Relaxed structures: Sr2RuHfO6

The amount of F in Sr2RuHfO6 was varied, by putting it in place of one O atom (4-fold site) in cells of 20 and 10 atoms. In each cell the atoms and the lattice relaxed.

Sr2RuHfO6 (I4/m), spin-polarized, relaxed in PBE (SIESTA):
{"group": "I4/m", "cell": {"a": 5.698, "c": 8.154}, "sites": [["Hf", "2b", 0, 0, 0.5], ["O", "4e", 0, 0, 0.2461], ["O", "8h", 0.2074, 0.7161, 0], ["Ru", "2a", 0, 0, 0], ["Sr", "4d", 0, 0.5, 0.25]]}

F substituting for O (4-fold site) in Sr2RuHfO6 (I4/m), 8.33% F, spin-polarized, relaxed in LDA (VASP):
20
Lattice="-5.5951 -0.0145 0 0.0146 5.5734 0 0 0 -7.9985" pbc="T T T"
Sr -0.032 2.777 -6.099
Sr -2.782 5.55 -6.05
O -5.566 0.01 -6.013
O -2.79 2.784 -5.964
O -1.655 1.153 -3.999
F -4.514 1.727 -3.999
Ru -2.738 2.815 -3.999
O -1.111 3.85 -3.999
O -3.864 4.469 -3.999
Hf -0.038 5.479 -3.999
O -5.566 0.01 -1.986
O -2.79 2.784 -2.035
Sr -0.032 2.777 -1.899
Sr -2.782 5.55 -1.948
Ru -5.59 -0.013 0
O -4.022 1.166 0
O -1.184 1.56 0
Hf -2.802 2.774 0
O -4.406 3.992 0
O -1.543 4.376 0

F substituting for O (4-fold site) in Sr2RuHfO6 (I4/m), 8.33% F, spin-polarized, relaxed in PBE (SIESTA):
20
Lattice="-5.7388 -0.0251 0 0.0252 5.7189 0 0 0 -8.1704" pbc="T T T"
Sr -0.03 2.841 -6.234
Sr -2.851 5.694 -6.176
O -5.713 -0.002 -6.136
O -2.852 2.855 -6.094
O -1.68 1.182 -4.085
F -4.615 1.75 -4.085
Ru -2.791 2.892 -4.085
O -1.121 3.953 -4.085
O -3.958 4.588 -4.085
Hf -0.036 5.611 -4.085
O -2.852 2.855 -2.077
O -5.713 -0.002 -2.034
Sr -2.851 5.694 -1.995
Sr -0.03 2.841 -1.936
Ru -5.738 -0.025 0
O -4.142 1.214 0
O -1.234 1.584 0
Hf -2.871 2.844 0
O -4.495 4.1 0
O -1.564 4.469 0

F substituting for O (4-fold site) in Sr2RuHfO6 (I4/m), 16.7% F, spin-polarized, relaxed in LDA (VASP):
10
Lattice="-5.6292 -0.0339 0 0.0342 5.5701 0 -2.7975 2.7681 -4.0182" pbc="T T T"
Sr -2.825 5.51 -2.052
Sr -5.657 2.708 -1.966
O -2.752 2.813 -2.016
O -5.55 5.581 -2.002
Ru -5.575 0.003 0
O -3.941 1.051 0
O -1.1 1.677 0
Hf -2.867 2.668 0
O -4.451 3.916 0
F -1.683 4.488 0

F substituting for O (4-fold site) in Sr2RuHfO6 (I4/m), 16.7% F, spin-polarized, relaxed in r2SCAN (VASP):
10
Lattice="-5.7205 -0.0683 0 0.0681 5.6927 0 -2.8262 2.8122 -4.0637" pbc="T T T"
Sr -2.841 5.611 -2.072
Sr -5.735 2.73 -1.992
O -2.785 2.865 -2.03
O -5.611 5.677 -2.033
Ru -5.667 -0.03 0
O -3.973 1.066 0
O -1.108 1.725 0
Hf -2.905 2.7 0
O -4.494 3.972 0
F -1.689 4.549 0

F substituting for O (4-fold site) in Sr2RuHfO6 (I4/m), 16.7% F, spin-polarized, relaxed in PBE (SIESTA):
10
Lattice="-5.7808 -0.0648 0 0.0647 5.7397 0 -2.858 2.8374 -4.1044" pbc="T T T"
O -2.805 2.891 -2.051
O -5.663 5.728 -2.053
Sr -2.889 5.653 -2.101
Sr -5.812 2.751 -2.003
Ru -5.715 -0.018 0
O -4.036 1.079 0
O -1.125 1.728 0
Hf -2.941 2.722 0
O -4.542 4.013 0
F -1.69 4.599 0
